Computed properties of SnMoSeTe3 (P3m1)

The starting structure is that of Mo2SeTe3 (P3m1), with 1/2 of the Mo replaced by Sn in one ordered arrangement.

The geometry is from rev-vdW-DF2 (VASP, 450 eV cutoff) under symmetry constraints.

Computing times, on virtual CPUs of a shared server
Method | k-points | One run
rev-vdW-DF2 (VASP) | 12×12×3 | 2.9 min on 2 CPUs
r2SCAN+rVV10 (VASP) | 12×12×3 | 14 min on 1 CPU
One run is the wall time to compute the 6-atom cell from scratch, at fixed geometry with those k-points, plus any analysis of its bands, orbitals and charges, which differs between methods.

A machine-learned potential finds that this structure, once disturbed, distorts and gains at least 27 meV per atom. The density of states is a broadened average over interpolated bands, and can be 20% or more from the value at the Fermi level itself.

The crystal is trigonal (P3m1). Its primitive cell in extended XYZ format, in Å:
6
Lattice="3.6086 0 0 -1.8043 3.1252 0 0 0 14.4473" pbc="T T T"
Se 0 0 1.512
Mo 0 0 10.939
Sn 1.804 1.042 3.23
Te 1.804 1.042 12.73
Te 1.804 1.042 9.156
Te 0 0 5.776

Formation energy (eV/atom): rev-vdW-DF2 gives −0.125
Volume per atom (Å³): rev-vdW-DF2 gives 27.15
Density of states at E_F (states/eV per atom): rev-vdW-DF2 gives 0.36

It has no band gap in rev-vdW-DF2.